Relaxed structures: Ta2Ru4CoNi

A uniaxial stress strained Ta2Ru4CoNi along [001]. Positive strain is tensile. The atoms and the rest of the lattice relaxed, so that the only stress is the imposed one.

Ta2Ru4CoNi (P4/mmm), relaxed in r2SCAN (VASP):
{"group": "P4/mmm", "cell": {"a": 3.815, "c": 7.533}, "sites": [["Co", "1c", 0.5, 0.5, 0], ["Ni", "1d", 0.5, 0.5, 0.5], ["Ru", "4i", 0, 0.5, 0.2497], ["Ta", "1a", 0, 0, 0], ["Ta", "1b", 0, 0, 0.5]]}

Ta2Ru4CoNi (P4/mmm), relaxed in PBEsol (VASP):
{"group": "P4/mmm", "cell": {"a": 3.79, "c": 7.513}, "sites": [["Co", "1c", 0.5, 0.5, 0], ["Ni", "1d", 0.5, 0.5, 0.5], ["Ru", "4i", 0, 0.5, 0.2496], ["Ta", "1a", 0, 0, 0], ["Ta", "1b", 0, 0, 0.5]]}

Ta2Ru4CoNi (P4/mmm), relaxed in mBEEF (VASP):
{"group": "P4/mmm", "cell": {"a": 3.788, "c": 7.451}, "sites": [["Co", "1c", 0.5, 0.5, 0], ["Ni", "1d", 0.5, 0.5, 0.5], ["Ru", "4i", 0, 0.5, 0.2497], ["Ta", "1a", 0, 0, 0], ["Ta", "1b", 0, 0, 0.5]]}

Ta2Ru4CoNi (P4/mmm), -1% uniaxial strain along [001], relaxed in r2SCAN (VASP):
{"group": "P4/mmm", "cell": {"a": 3.831, "c": 7.457}, "sites": [["Co", "1c", 0.5, 0.5, 0], ["Ni", "1d", 0.5, 0.5, 0.5], ["Ru", "4i", 0, 0.5, 0.2498], ["Ta", "1a", 0, 0, 0], ["Ta", "1b", 0, 0, 0.5]]}

Ta2Ru4CoNi (P4/mmm), -1% uniaxial strain along [001], relaxed in PBEsol (VASP):
{"group": "P4/mmm", "cell": {"a": 3.805, "c": 7.438}, "sites": [["Co", "1c", 0.5, 0.5, 0], ["Ni", "1d", 0.5, 0.5, 0.5], ["Ru", "4i", 0, 0.5, 0.2496], ["Ta", "1a", 0, 0, 0], ["Ta", "1b", 0, 0, 0.5]]}

Ta2Ru4CoNi (P4/mmm), -1% uniaxial strain along [001], relaxed in mBEEF (VASP):
{"group": "P4/mmm", "cell": {"a": 3.804, "c": 7.377}, "sites": [["Co", "1c", 0.5, 0.5, 0], ["Ni", "1d", 0.5, 0.5, 0.5], ["Ru", "4i", 0, 0.5, 0.2498], ["Ta", "1a", 0, 0, 0], ["Ta", "1b", 0, 0, 0.5]]}

Ta2Ru4CoNi (P4/mmm), -2% uniaxial strain along [001], relaxed in r2SCAN (VASP):
{"group": "P4/mmm", "cell": {"a": 3.848, "c": 7.382}, "sites": [["Co", "1c", 0.5, 0.5, 0], ["Ni", "1d", 0.5, 0.5, 0.5], ["Ru", "4i", 0, 0.5, 0.2498], ["Ta", "1a", 0, 0, 0], ["Ta", "1b", 0, 0, 0.5]]}

Ta2Ru4CoNi (P4/mmm), -2% uniaxial strain along [001], relaxed in PBEsol (VASP):
{"group": "P4/mmm", "cell": {"a": 3.821, "c": 7.362}, "sites": [["Co", "1c", 0.5, 0.5, 0], ["Ni", "1d", 0.5, 0.5, 0.5], ["Ru", "4i", 0, 0.5, 0.2497], ["Ta", "1a", 0, 0, 0], ["Ta", "1b", 0, 0, 0.5]]}

Ta2Ru4CoNi (P4/mmm), -2% uniaxial strain along [001], relaxed in mBEEF (VASP):
{"group": "P4/mmm", "cell": {"a": 3.82, "c": 7.302}, "sites": [["Co", "1c", 0.5, 0.5, 0], ["Ni", "1d", 0.5, 0.5, 0.5], ["Ru", "4i", 0, 0.5, 0.2498], ["Ta", "1a", 0, 0, 0], ["Ta", "1b", 0, 0, 0.5]]}

Ta2Ru4CoNi (P4/mmm), -3% uniaxial strain along [001], relaxed in r2SCAN (VASP):
{"group": "P4/mmm", "cell": {"a": 3.865, "c": 7.307}, "sites": [["Co", "1c", 0.5, 0.5, 0], ["Ni", "1d", 0.5, 0.5, 0.5], ["Ru", "4i", 0, 0.5, 0.2498], ["Ta", "1a", 0, 0, 0], ["Ta", "1b", 0, 0, 0.5]]}

Ta2Ru4CoNi (P4/mmm), -3% uniaxial strain along [001], relaxed in PBEsol (VASP):
{"group": "P4/mmm", "cell": {"a": 3.838, "c": 7.287}, "sites": [["Co", "1c", 0.5, 0.5, 0], ["Ni", "1d", 0.5, 0.5, 0.5], ["Ru", "4i", 0, 0.5, 0.2497], ["Ta", "1a", 0, 0, 0], ["Ta", "1b", 0, 0, 0.5]]}

Ta2Ru4CoNi (P4/mmm), -3% uniaxial strain along [001], relaxed in mBEEF (VASP):
{"group": "P4/mmm", "cell": {"a": 3.837, "c": 7.228}, "sites": [["Co", "1c", 0.5, 0.5, 0], ["Ni", "1d", 0.5, 0.5, 0.5], ["Ru", "4i", 0, 0.5, 0.2499], ["Ta", "1a", 0, 0, 0], ["Ta", "1b", 0, 0, 0.5]]}

Ta2Ru4CoNi (P4/mmm), -3% uniaxial strain along [001], other dimensions held, relaxed in r2SCAN (VASP):
{"group": "P4/mmm", "cell": {"a": 3.815, "c": 7.307}, "sites": [["Co", "1c", 0.5, 0.5, 0], ["Ni", "1d", 0.5, 0.5, 0.5], ["Ru", "4i", 0, 0.5, 0.2498], ["Ta", "1a", 0, 0, 0], ["Ta", "1b", 0, 0, 0.5]]}

Ta2Ru4CoNi (P4/mmm), -3% uniaxial strain along [001], other dimensions held, relaxed in PBEsol (VASP):
{"group": "P4/mmm", "cell": {"a": 3.79, "c": 7.287}, "sites": [["Co", "1c", 0.5, 0.5, 0], ["Ni", "1d", 0.5, 0.5, 0.5], ["Ru", "4i", 0, 0.5, 0.2497], ["Ta", "1a", 0, 0, 0], ["Ta", "1b", 0, 0, 0.5]]}

Ta2Ru4CoNi (P4/mmm), -3% uniaxial strain along [001], other dimensions held, relaxed in mBEEF (VASP):
{"group": "P4/mmm", "cell": {"a": 3.788, "c": 7.228}, "sites": [["Co", "1c", 0.5, 0.5, 0], ["Ni", "1d", 0.5, 0.5, 0.5], ["Ru", "4i", 0, 0.5, 0.2499], ["Ta", "1a", 0, 0, 0], ["Ta", "1b", 0, 0, 0.5]]}
